Relaxed structures: YbNi2Ge2

Films of YbNi2Ge2 with (100) faces were cut to different thicknesses. Each has the bulk's composition, and bare surfaces. The in-plane lattice was held at the bulk's, and all atoms relaxed.

The (100) surface of YbNi2Ge2 (I4/mmm), 4.0 Å film, relaxed in r2SCAN:
10
Lattice="4.0134 0 0 0 9.8764 0 0 0 14.9928" pbc="T T F"
Ge 2.007 1.385 6.197
Ge 2.007 8.492 6.197
Ni 0 2.353 6.779
Ni 0 7.523 6.779
Yb 2.007 4.938 6.854
Yb 0 0 8.139
Ni 2.007 2.585 8.214
Ni 2.007 7.292 8.214
Ge 0 3.554 8.796
Ge 0 6.323 8.796

The (100) surface of YbNi2Ge2 (I4/mmm), 4.0 Å film, relaxed in PBEsol:
10
Lattice="3.9855 0 0 0 9.8307 0 0 0 14.9928" pbc="T T F"
Ge 1.993 1.358 6.194
Ge 1.993 8.473 6.194
Ni 0 2.353 6.779
Ni 0 7.478 6.779
Yb 1.993 4.915 6.854
Yb 0 0 8.139
Ni 1.993 2.563 8.214
Ni 1.993 7.268 8.214
Ge 0 3.558 8.799
Ge 0 6.273 8.799

The (100) surface of YbNi2Ge2 (I4/mmm), 6.0 Å film, relaxed in r2SCAN:
15
Lattice="4.0134 0 0 0 9.8764 0 0 0 16.9857" pbc="T T F"
Ge 2.007 1.337 6.359
Ge 2.007 8.539 6.359
Yb 2.007 4.938 6.517
Ni 0 2.338 6.731
Ni 0 7.538 6.731
Yb 0 0 8.493
Ni 2.007 2.447 8.493
Ge 0 3.712 8.493
Ge 0 6.165 8.493
Ni 2.007 7.429 8.493
Ni 0 2.338 10.254
Ni 0 7.538 10.254
Yb 2.007 4.938 10.468
Ge 2.007 1.337 10.626
Ge 2.007 8.539 10.626

The (100) surface of YbNi2Ge2 (I4/mmm), 6.0 Å film, relaxed in PBEsol:
15
Lattice="3.9855 0 0 0 9.8307 0 0 0 16.9857" pbc="T T F"
Ge 1.993 1.317 6.358
Ge 1.993 8.514 6.358
Yb 1.993 4.915 6.543
Ni 0 2.333 6.727
Ni 0 7.497 6.727
Yb 0 0 8.493
Ni 1.993 2.425 8.493
Ge 0 3.695 8.493
Ge 0 6.135 8.493
Ni 1.993 7.406 8.493
Ni 0 2.333 10.259
Ni 0 7.497 10.259
Yb 1.993 4.915 10.443
Ge 1.993 1.317 10.628
Ge 1.993 8.514 10.628

The (100) surface of YbNi2Ge2 (I4/mmm), 8.0 Å film, relaxed in r2SCAN:
20
Lattice="4.0134 0 0 0 9.8764 0 0 0 18.9785" pbc="T T F"
Ge 2.007 1.394 6.267
Ge 2.007 8.482 6.267
Yb 2.007 4.938 6.62
Ni 0 2.403 6.714
Ni 0 7.474 6.714
Yb 0 0 8.284
Ni 2.007 2.474 8.385
Ni 2.007 7.402 8.385
Ge 0 3.679 8.614
Ge 0 6.198 8.614
Ge 2.007 1.259 10.364
Ge 2.007 8.617 10.364
Ni 0 2.464 10.593
Ni 0 7.412 10.593
Yb 2.007 4.938 10.694
Ni 2.007 2.536 12.264
Ni 2.007 7.341 12.264
Yb 0 0 12.359
Ge 0 3.544 12.712
Ge 0 6.333 12.712

The (100) surface of YbNi2Ge2 (I4/mmm), 8.0 Å film, relaxed in PBEsol:
20
Lattice="3.9855 0 0 0 9.8307 0 0 0 18.9785" pbc="T T F"
Ge 1.993 1.357 6.27
Ge 1.993 8.474 6.27
Ni 0 2.391 6.72
Yb 1.993 4.915 6.66
Ni 0 7.44 6.72
Yb 0 0 8.306
Ni 1.993 2.455 8.374
Ni 1.993 7.376 8.374
Ge 0 3.658 8.626
Ge 0 6.172 8.626
Ge 1.993 1.257 10.352
Ge 1.993 8.574 10.352
Ni 0 2.461 10.605
Ni 0 7.37 10.605
Yb 1.993 4.915 10.672
Yb 0 0 12.318
Ni 1.993 2.525 12.258
Ni 1.993 7.306 12.258
Ge 0 3.558 12.708
Ge 0 6.272 12.708
